Relaxed structures: TlMnVCl6

Films of TlMnVCl6 with (11-20) faces were cut to different thicknesses. Each has the bulk's composition, and bare surfaces. The in-plane lattice was held at the bulk's, and all atoms relaxed.

TlMnVCl6 (P312), spin-polarized, relaxed in PBEsol:
{"group": "P312", "cell": {"a": 6.306, "c": 6.941}, "sites": [["Cl", "6l", 0.3207, 0.0293, 0.3035], ["Mn", "1f", "2/3", "1/3", 0.5], ["Tl", "1c", "1/3", "2/3", 0], ["V", "1b", 0, 0, 0.5]]}

The (11-20) surface of TlMnVCl6 (P312), 6.3 Å film, spin-polarized, relaxed in r2SCAN:
18
Lattice="7.0452 0 0 0 11.074 0 0 0 18.5995" pbc="T T F"
Cl 1.712 8.197 6.197
Cl 2.233 3.542 6.874
Cl 1.119 0.054 7.747
Cl 4.36 10.813 7.754
V 2.638 9.264 7.896
Mn 2.899 1.728 8.109
Tl 0.587 5.701 8.052
Cl 4.347 7.507 8.117
Cl 5.307 3.028 8.739
Cl 1.738 8.565 9.86
Tl 6.458 0.164 10.548
Cl 2.698 1.97 10.483
Mn 4.146 7.265 10.491
V 4.407 3.727 10.703
Cl 2.686 5.276 10.846
Cl 5.926 5.59 10.852
Cl 4.812 9.079 11.725
Cl 5.333 2.66 12.403

The (11-20) surface of TlMnVCl6 (P312), 6.3 Å film, spin-polarized, relaxed in PBEsol:
18
Lattice="6.9406 0 0 0 10.9219 0 0 0 18.5995" pbc="T T F"
Cl 1.924 7.845 6.455
Cl 1.858 3.382 6.657
Cl 1.13 10.819 7.688
Cl 4.326 10.824 7.719
Mn 2.704 1.745 7.971
V 2.786 9.15 8.001
Tl 0.557 5.518 8.167
Cl 4.63 7.619 8.332
Cl 4.929 3.17 8.56
Cl 2.012 8.631 10.039
Cl 2.311 2.158 10.268
Tl 6.384 0.057 10.433
V 4.154 3.689 10.599
Mn 4.237 7.206 10.628
Cl 2.614 5.363 10.88
Cl 5.811 5.358 10.911
Cl 5.082 8.842 11.943
Cl 5.016 2.384 12.145

The (11-20) surface of TlMnVCl6 (P312), 9.5 Å film, spin-polarized, relaxed in r2SCAN:
27
Lattice="7.0452 0 0 0 11.074 0 0 0 21.7524" pbc="T T F"
Cl 3.871 7.918 6.134
Cl 2.801 3.445 6.155
Cl 2.37 10.959 6.695
Tl 1.515 5.879 6.985
Mn 3.456 1.855 7.722
V 3.745 9.388 7.799
Cl 5.246 0.042 8.138
Cl 4.929 3.457 8.995
Cl 5.181 7.958 9.211
Cl 2.053 8.767 9.197
Cl 2.152 1.83 9.795
Cl 2.194 5.318 9.928
V 3.523 3.531 10.876
Mn 3.523 7.237 10.876
Tl 0 10.635 10.876
Cl 4.851 5.318 11.824
Cl 4.894 1.83 11.957
Cl 1.864 7.958 12.542
Cl 4.993 8.767 12.555
Cl 2.116 3.457 12.758
Cl 1.8 0.042 13.615
Mn 3.589 1.855 14.031
V 3.3 9.388 13.953
Tl 5.531 5.879 14.768
Cl 4.675 10.959 15.057
Cl 4.244 3.445 15.598
Cl 3.174 7.918 15.618

The (11-20) surface of TlMnVCl6 (P312), 9.5 Å film, spin-polarized, relaxed in PBEsol:
27
Lattice="6.9406 0 0 0 10.9219 0 0 0 21.7524" pbc="T T F"
Cl 2.789 3.341 6.17
Cl 3.808 7.85 6.177
Cl 2.323 10.823 6.762
Tl 1.612 5.777 7.046
Mn 3.401 1.828 7.775
V 3.673 9.27 7.857
Cl 5.165 0.051 8.166
Cl 4.853 3.372 8.995
Cl 5.077 7.872 9.237
Cl 1.979 8.634 9.202
Cl 2.086 1.812 9.794
Cl 2.148 5.249 9.954
V 3.47 3.474 10.876
Mn 3.47 7.124 10.876
Tl 0 10.555 10.876
Cl 4.792 5.249 11.799
Cl 4.855 1.812 11.959
Cl 1.863 7.872 12.515
Cl 4.961 8.634 12.55
Cl 2.088 3.372 12.757
Cl 1.776 0.051 13.587
V 3.267 9.27 13.895
Mn 3.539 1.828 13.978
Tl 5.329 5.777 14.706
Cl 4.618 10.823 14.991
Cl 4.151 3.341 15.582
Cl 3.133 7.85 15.575

The (11-20) surface of TlMnVCl6 (P312), 12.6 Å film, spin-polarized, relaxed in r2SCAN:
36
Lattice="7.0452 0 0 0 11.074 0 0 0 24.9053" pbc="T T F"
Cl 1.588 3.46 6.355
Cl 1.965 7.777 6.524
Cl 0.965 10.943 7.271
Cl 4.151 11.042 7.364
Mn 2.486 1.839 7.716
Tl 6.952 5.428 7.745
V 2.66 9.35 7.914
Cl 4.483 3.184 8.739
Cl 4.556 8.023 8.722
Tl 6.201 0.007 9.872
Cl 1.698 2.082 9.999
Cl 2.032 5.484 9.983
Cl 1.75 9.106 9.978
V 3.388 3.675 10.806
Mn 3.522 7.335 10.882
Cl 4.952 5.346 11.398
Cl 4.753 1.97 11.852
Cl 4.864 9.153 12.056
Cl 2.181 3.616 12.849
Cl 2.292 7.507 13.054
Cl 2.093 10.883 13.507
Mn 3.523 1.798 14.023
V 3.657 9.212 14.1
Cl 5.296 3.569 14.927
Cl 5.347 7.619 14.906
Cl 5.013 11.021 14.923
Tl 0.844 5.544 15.033
Cl 2.489 2.486 16.183
Cl 2.563 8.721 16.167
V 4.386 3.813 16.992
Mn 4.559 7.376 17.189
Tl 0.094 10.965 17.16
Cl 2.895 5.505 17.541
Cl 6.081 5.406 17.635
Cl 5.081 2.24 18.381
Cl 5.457 8.997 18.551

The (11-20) surface of TlMnVCl6 (P312), 12.6 Å film, spin-polarized, relaxed in PBEsol:
36
Lattice="6.9406 0 0 0 10.9219 0 0 0 24.9053" pbc="T T F"
Cl 1.698 3.391 6.495
Cl 1.964 7.741 6.519
Cl 1.053 10.84 7.375
Cl 4.192 10.87 7.502
Tl 0.026 5.349 7.822
Mn 2.607 1.83 7.867
V 2.666 9.221 7.966
Cl 4.479 7.854 8.73
Cl 4.544 3.161 8.817
Tl 6.208 0.07 9.984
Cl 2.062 5.365 10.033
Cl 1.709 8.906 9.961
Cl 1.817 1.98 10.115
V 3.425 3.602 10.88
Mn 3.523 7.207 10.894
Cl 4.941 5.325 11.457
Cl 4.752 1.958 11.939
Cl 4.719 9.088 11.976
Cl 2.222 3.627 12.929
Cl 2.189 7.419 12.967
Cl 2 10.786 13.448
Mn 3.418 1.746 14.011
V 3.516 9.063 14.025
Cl 5.124 7.441 14.79
Cl 5.232 3.445 14.944
Tl 0.733 5.531 14.921
Cl 4.879 10.826 14.872
Cl 2.397 8.622 16.089
Cl 2.462 2.393 16.175
V 4.274 3.76 16.939
Mn 4.333 7.291 17.038
Tl 6.915 10.81 17.083
Cl 2.748 5.41 17.404
Cl 5.887 5.379 17.531
Cl 4.977 2.28 18.387
Cl 5.243 8.852 18.411
